Relaxed structures: Ba2SI2

A uniaxial stress strained Ba2SI2 along [010]. Positive strain is tensile. Indices refer to the conventional cell of the ordered crystal (Ibam). The atoms and the rest of the lattice relaxed, so that the only stress is the imposed one.

Ba2SI2 (Ibam), -3% uniaxial strain along [010], relaxed in PBE (VASP):
{"group": "Ibam", "cell": {"a": 8.853, "b": 13.087, "c": 7.939}, "sites": [["Ba", "8j", 0.2095, 0.4034, 0], ["I", "8j", 0.1145, 0.1458, 0], ["S", "4b", 0, 0.5, 0.25]]}

Ba2SI2 (Ibam), -1.5% uniaxial strain along [010], relaxed in PBE (VASP):
{"group": "Ibam", "cell": {"a": 8.777, "b": 13.289, "c": 7.895}, "sites": [["Ba", "8j", 0.2099, 0.4027, 0.5], ["I", "8j", 0.1182, 0.1459, 0.5], ["S", "4b", 0, 0.5, 0.25]]}

Ba2SI2 (Ibam), +1.5% uniaxial strain along [010], relaxed in PBE (VASP):
{"group": "Ibam", "cell": {"a": 8.632, "b": 13.694, "c": 7.822}, "sites": [["Ba", "8j", 0.2104, 0.4014, 0.5], ["I", "8j", 0.1245, 0.1466, 0.5], ["S", "4b", 0, 0.5, 0.25]]}

Ba2SI2 (Ibam), +3% uniaxial strain along [010], relaxed in PBE (VASP):
{"group": "Ibam", "cell": {"a": 8.561, "b": 13.896, "c": 7.793}, "sites": [["Ba", "8j", 0.2103, 0.4008, 0.5], ["I", "8j", 0.1272, 0.1472, 0.5], ["S", "4b", 0, 0.5, 0.25]]}

Ba2SI2 (Ibam), +3% uniaxial strain along [010], other dimensions held, relaxed in PBE (VASP):
{"group": "Ibam", "cell": {"a": 8.704, "b": 13.896, "c": 7.856}, "sites": [["Ba", "8j", 0.2092, 0.4024, 0.5], ["I", "8j", 0.124, 0.1472, 0.5], ["S", "4b", 0, 0.5, 0.25]]}
